Relaxed structures: In2AlPSb2

One point defect at a time was put into In2AlPSb2: In-on-Al antisite (next to 4 Sb); In vacancy (site 2 of 4); Sb vacancy (site 1 of 4). The perfect cell has 48 atoms. Its lattice was held, and the atoms relaxed.

In2AlPSb2 (P3m1), relaxed in r2SCAN+D3(BJ)-ATM:
{"group": "P3m1", "cell": {"a": 4.366, "c": 21.545}, "sites": [["Al", "1a", 0, 0, 0.0067], ["Al", "1b", "1/3", "2/3", 0.327], ["In", "1a", 0, 0, 0.4979], ["In", "1b", "1/3", "2/3", 0.8328], ["In", "1c", "2/3", "1/3", 0.1524], ["In", "1c", "2/3", "1/3", 0.6803], ["P", "1b", "1/3", "2/3", 0.7148], ["P", "1c", "2/3", "1/3", 0.0338], ["Sb", "1a", 0, 0, 0.3673], ["Sb", "1a", 0, 0, 0.8838], ["Sb", "1b", "1/3", "2/3", 0.2041], ["Sb", "1c", "2/3", "1/3", 0.5492]]}

A neutral In-on-Al antisite (next to 4 Sb) in In2AlPSb2 (P3m1), 48-atom cell, relaxed in r2SCAN:
{"group": "P3m1", "cell": {"a": 8.769, "c": 21.625}, "sites": [["Al", "1b", "1/3", "2/3", 0.9949], ["Al", "3d", 0.0004, 0.5002, 0.6729], ["Al", "3d", 0.3337, 0.1668, 0.9939], ["In", "1a", 0, 0, 0.1671], ["In", "1a", 0, 0, 0.6738], ["In", "1b", "1/3", "2/3", 0.5019], ["In", "1c", "2/3", "1/3", 0.3181], ["In", "1c", "2/3", "1/3", 0.8476], ["In", "3d", 0, 0.5, 0.1672], ["In", "3d", 0.1667, 0.3334, 0.3194], ["In", "3d", 0.1687, 0.3373, 0.849], ["In", "3d", 0.3353, 0.1676, 0.5003], ["P", "1a", 0, 0, 0.2851], ["P", "1c", "2/3", "1/3", 0.9662], ["P", "3d", 0.0003, 0.5002, 0.2849], ["P", "3d", 0.1676, 0.3351, 0.9673], ["Sb", "1a", 0, 0, 0.8027], ["Sb", "1b", "1/3", "2/3", 0.1171], ["Sb", "1b", "1/3", "2/3", 0.6325], ["Sb", "1c", "2/3", "1/3", 0.4483], ["Sb", "3d", 0.1669, 0.3337, 0.4505], ["Sb", "3d", 0.3335, 0.1667, 0.1166], ["Sb", "3d", 0.3452, 0.1726, 0.6303], ["Sb", "3d", 0.5001, 0.0002, 0.7959]]}

A neutral In-on-Al antisite (next to 4 Sb) in In2AlPSb2 (P3m1), 48-atom cell, relaxed in PBEsol:
{"group": "P3m1", "cell": {"a": 8.728, "c": 21.511}, "sites": [["Al", "1b", "1/3", "2/3", 0.9943], ["Al", "3d", 0.0004, 0.5002, 0.673], ["Al", "3d", 0.3336, 0.1668, 0.9933], ["In", "1a", 0, 0, 0.1674], ["In", "1a", 0, 0, 0.674], ["In", "1b", "1/3", "2/3", 0.5019], ["In", "1c", "2/3", "1/3", 0.3176], ["In", "1c", "2/3", "1/3", 0.8482], ["In", "3d", 0.1667, 0.3335, 0.3189], ["In", "3d", 0.1687, 0.3374, 0.8496], ["In", "3d", 0.3351, 0.1676, 0.5001], ["In", "3d", 0.5, 0.0001, 0.1673], ["P", "1a", 0, 0, 0.2854], ["P", "1c", "2/3", "1/3", 0.9668], ["P", "3d", 0.0003, 0.5001, 0.2851], ["P", "3d", 0.1675, 0.335, 0.9679], ["Sb", "1a", 0, 0, 0.8028], ["Sb", "1b", "1/3", "2/3", 0.117], ["Sb", "1b", "1/3", "2/3", 0.6324], ["Sb", "1c", "2/3", "1/3", 0.4479], ["Sb", "3d", 0.167, 0.334, 0.4501], ["Sb", "3d", 0.3334, 0.1667, 0.1164], ["Sb", "3d", 0.3449, 0.1724, 0.6301], ["Sb", "3d", 0.5001, 0.0003, 0.7962]]}

A neutral In-on-Al antisite (next to 4 Sb) in In2AlPSb2 (P3m1), 48-atom cell, relaxed in r2SCAN+D3(BJ)-ATM:
{"group": "P3m1", "cell": {"a": 8.731, "c": 21.545}, "sites": [["Al", "1b", "1/3", "2/3", 0.9948], ["Al", "3d", 0.0004, 0.5002, 0.6729], ["Al", "3d", 0.3336, 0.1668, 0.9937], ["In", "1a", 0, 0, 0.1672], ["In", "1a", 0, 0, 0.6739], ["In", "1b", "1/3", "2/3", 0.502], ["In", "1c", "2/3", "1/3", 0.318], ["In", "1c", "2/3", "1/3", 0.8478], ["In", "3d", 0.1667, 0.3334, 0.3194], ["In", "3d", 0.1688, 0.3375, 0.8492], ["In", "3d", 0.3352, 0.1676, 0.5003], ["In", "3d", 0.5, 0, 0.1672], ["P", "1a", 0, 0, 0.2852], ["P", "1c", "2/3", "1/3", 0.9664], ["P", "3d", 0.0003, 0.5002, 0.285], ["P", "3d", 0.1675, 0.3351, 0.9675], ["Sb", "1a", 0, 0, 0.8027], ["Sb", "1b", "1/3", "2/3", 0.117], ["Sb", "1b", "1/3", "2/3", 0.6326], ["Sb", "1c", "2/3", "1/3", 0.4482], ["Sb", "3d", 0.1669, 0.3339, 0.4504], ["Sb", "3d", 0.3334, 0.1667, 0.1164], ["Sb", "3d", 0.3452, 0.1726, 0.6303], ["Sb", "3d", 0.5001, 0.0002, 0.7958]]}

A neutral In vacancy (site 2 of 4) in In2AlPSb2 (P3m1), 48-atom cell, relaxed in r2SCAN:
{"group": "P3m1", "cell": {"a": 8.769, "c": 21.625}, "sites": [["Al", "1b", "1/3", "2/3", 0.6674], ["Al", "1c", "2/3", "1/3", 0.9979], ["Al", "3d", 0.1666, 0.3333, 0.9965], ["Al", "3d", 0.3339, 0.1669, 0.6732], ["In", "1a", 0, 0, 0.8492], ["In", "1b", "1/3", "2/3", 0.1716], ["In", "1c", "2/3", "1/3", 0.497], ["In", "3d", 0.0023, 0.5012, 0.8494], ["In", "3d", 0.0052, 0.5026, 0.33], ["In", "3d", 0.1301, 0.2602, 0.4975], ["In", "3d", 0.3292, 0.1646, 0.1716], ["P", "1a", 0, 0, 0.9683], ["P", "1b", "1/3", "2/3", 0.289], ["P", "3d", 0.0005, 0.5002, 0.9687], ["P", "3d", 0.327, 0.1635, 0.2903], ["Sb", "1a", 0, 0, 0.3384], ["Sb", "1b", "1/3", "2/3", 0.7938], ["Sb", "1c", "2/3", "1/3", 0.1226], ["Sb", "1c", "2/3", "1/3", 0.6311], ["Sb", "3d", 0.0169, 0.5085, 0.4599], ["Sb", "3d", 0.1645, 0.3289, 0.631], ["Sb", "3d", 0.1672, 0.3344, 0.1194], ["Sb", "3d", 0.3341, 0.1671, 0.7972]]}

A neutral In vacancy (site 2 of 4) in In2AlPSb2 (P3m1), 48-atom cell, relaxed in PBEsol:
{"group": "P3m1", "cell": {"a": 8.728, "c": 21.511}, "sites": [["Al", "1b", "1/3", "2/3", 0.6645], ["Al", "1c", "2/3", "1/3", 0.9974], ["Al", "3d", 0.1666, 0.3332, 0.9958], ["Al", "3d", 0.3334, 0.1667, 0.6716], ["In", "1a", 0, 0, 0.8489], ["In", "1b", "1/3", "2/3", 0.1735], ["In", "1c", "2/3", "1/3", 0.4949], ["In", "3d", 0.003, 0.5015, 0.8489], ["In", "3d", 0.0044, 0.5022, 0.3317], ["In", "3d", 0.1253, 0.2506, 0.4941], ["In", "3d", 0.3289, 0.1645, 0.1745], ["P", "1a", 0, 0, 0.9685], ["P", "1b", "1/3", "2/3", 0.2906], ["P", "3d", 0.0006, 0.5003, 0.9688], ["P", "3d", 0.3271, 0.1635, 0.2931], ["Sb", "1a", 0, 0, 0.3437], ["Sb", "1b", "1/3", "2/3", 0.7919], ["Sb", "1c", "2/3", "1/3", 0.1236], ["Sb", "1c", "2/3", "1/3", 0.6296], ["Sb", "3d", 0.0218, 0.5109, 0.4617], ["Sb", "3d", 0.164, 0.3281, 0.6281], ["Sb", "3d", 0.1669, 0.3339, 0.1199], ["Sb", "3d", 0.334, 0.167, 0.7963]]}

A neutral In vacancy (site 2 of 4) in In2AlPSb2 (P3m1), 48-atom cell, relaxed in r2SCAN+D3(BJ)-ATM:
{"group": "P3m1", "cell": {"a": 8.731, "c": 21.545}, "sites": [["Al", "1b", "1/3", "2/3", 0.6668], ["Al", "1c", "2/3", "1/3", 0.9978], ["Al", "3d", 0.1666, 0.3332, 0.9964], ["Al", "3d", 0.3338, 0.1669, 0.673], ["In", "1a", 0, 0, 0.8493], ["In", "1b", "1/3", "2/3", 0.1718], ["In", "1c", "2/3", "1/3", 0.4969], ["In", "3d", 0.0026, 0.5013, 0.8494], ["In", "3d", 0.0049, 0.5025, 0.3302], ["In", "3d", 0.1292, 0.2585, 0.4971], ["In", "3d", 0.329, 0.1645, 0.172], ["P", "1a", 0, 0, 0.9685], ["P", "1b", "1/3", "2/3", 0.2892], ["P", "3d", 0.0005, 0.5002, 0.9688], ["P", "3d", 0.3269, 0.1634, 0.2908], ["Sb", "1a", 0, 0, 0.3395], ["Sb", "1b", "1/3", "2/3", 0.7932], ["Sb", "1c", "2/3", "1/3", 0.1227], ["Sb", "1c", "2/3", "1/3", 0.631], ["Sb", "3d", 0.0176, 0.5088, 0.4601], ["Sb", "3d", 0.1644, 0.3287, 0.6305], ["Sb", "3d", 0.1672, 0.3344, 0.1194], ["Sb", "3d", 0.3341, 0.1671, 0.797]]}

A neutral Sb vacancy (site 1 of 4) in In2AlPSb2 (P3m1), 48-atom cell, spin-polarized, relaxed in r2SCAN:
{"group": "P3m1", "cell": {"a": 8.769, "c": 21.625}, "sites": [["Al", "1a", 0, 0, 0.9782], ["Al", "1c", "2/3", "1/3", 0.6738], ["Al", "3d", 0.007, 0.5035, 0.998], ["Al", "3d", 0.1664, 0.3328, 0.6733], ["In", "1a", 0, 0, 0.5012], ["In", "1b", "1/3", "2/3", 0.3129], ["In", "1b", "1/3", "2/3", 0.8482], ["In", "1c", "2/3", "1/3", 0.1639], ["In", "3d", 0.0034, 0.5017, 0.5014], ["In", "3d", 0.1405, 0.281, 0.1637], ["In", "3d", 0.3311, 0.1656, 0.8487], ["In", "3d", 0.3342, 0.1671, 0.3203], ["P", "1b", "1/3", "2/3", 0.9667], ["P", "1c", "2/3", "1/3", 0.2835], ["P", "3d", 0.1639, 0.3278, 0.2828], ["P", "3d", 0.3289, 0.1645, 0.969], ["Sb", "1a", 0, 0, 0.6326], ["Sb", "1b", "1/3", "2/3", 0.4471], ["Sb", "1c", "2/3", "1/3", 0.7987], ["Sb", "3d", 0.0002, 0.5001, 0.6331], ["Sb", "3d", 0.0101, 0.5051, 0.1204], ["Sb", "3d", 0.1668, 0.3336, 0.7968], ["Sb", "3d", 0.3344, 0.1672, 0.4516]]}

A neutral Sb vacancy (site 1 of 4) in In2AlPSb2 (P3m1), 48-atom cell, spin-polarized, relaxed in PBEsol:
{"group": "P3m1", "cell": {"a": 8.728, "c": 21.511}, "sites": [["Al", "1a", 0, 0, 0.9821], ["Al", "1c", "2/3", "1/3", 0.6752], ["Al", "3d", 0.007, 0.5035, 0.0001], ["Al", "3d", 0.1663, 0.3326, 0.6741], ["In", "1a", 0, 0, 0.5012], ["In", "1b", "1/3", "2/3", 0.3072], ["In", "1b", "1/3", "2/3", 0.85], ["In", "1c", "2/3", "1/3", 0.1608], ["In", "3d", 0.0049, 0.5025, 0.5016], ["In", "3d", 0.1322, 0.2643, 0.1602], ["In", "3d", 0.3302, 0.1651, 0.8513], ["In", "3d", 0.3343, 0.1672, 0.3176], ["P", "1b", "1/3", "2/3", 0.9682], ["P", "1c", "2/3", "1/3", 0.2816], ["P", "3d", 0.1632, 0.3263, 0.2802], ["P", "3d", 0.3296, 0.1648, 0.9713], ["Sb", "1a", 0, 0, 0.6325], ["Sb", "1b", "1/3", "2/3", 0.4441], ["Sb", "1c", "2/3", "1/3", 0.8006], ["Sb", "3d", 0.0001, 0.5001, 0.6332], ["Sb", "3d", 0.0162, 0.5081, 0.1227], ["Sb", "3d", 0.1667, 0.3334, 0.7978], ["Sb", "3d", 0.3349, 0.1675, 0.45]]}

A neutral Sb vacancy (site 1 of 4) in In2AlPSb2 (P3m1), 48-atom cell, spin-polarized, relaxed in r2SCAN+D3(BJ)-ATM:
{"group": "P3m1", "cell": {"a": 8.731, "c": 21.545}, "sites": [["Al", "1a", 0, 0, 0.9804], ["Al", "1c", "2/3", "1/3", 0.6745], ["Al", "3d", 0.007, 0.5035, 0.9993], ["Al", "3d", 0.1663, 0.3327, 0.6739], ["In", "1a", 0, 0, 0.5014], ["In", "1b", "1/3", "2/3", 0.3094], ["In", "1b", "1/3", "2/3", 0.8492], ["In", "1c", "2/3", "1/3", 0.1623], ["In", "3d", 0.0045, 0.5023, 0.5018], ["In", "3d", 0.1351, 0.2702, 0.1615], ["In", "3d", 0.331, 0.1655, 0.8501], ["In", "3d", 0.3342, 0.1671, 0.3188], ["P", "1b", "1/3", "2/3", 0.9675], ["P", "1c", "2/3", "1/3", 0.2827], ["P", "3d", 0.1634, 0.3268, 0.2813], ["P", "3d", 0.329, 0.1645, 0.9702], ["Sb", "1a", 0, 0, 0.6327], ["Sb", "1b", "1/3", "2/3", 0.4452], ["Sb", "1c", "2/3", "1/3", 0.7994], ["Sb", "3d", 0.0004, 0.5002, 0.6333], ["Sb", "3d", 0.0132, 0.5066, 0.1215], ["Sb", "3d", 0.1667, 0.3334, 0.7972], ["Sb", "3d", 0.3348, 0.1674, 0.4507]]}
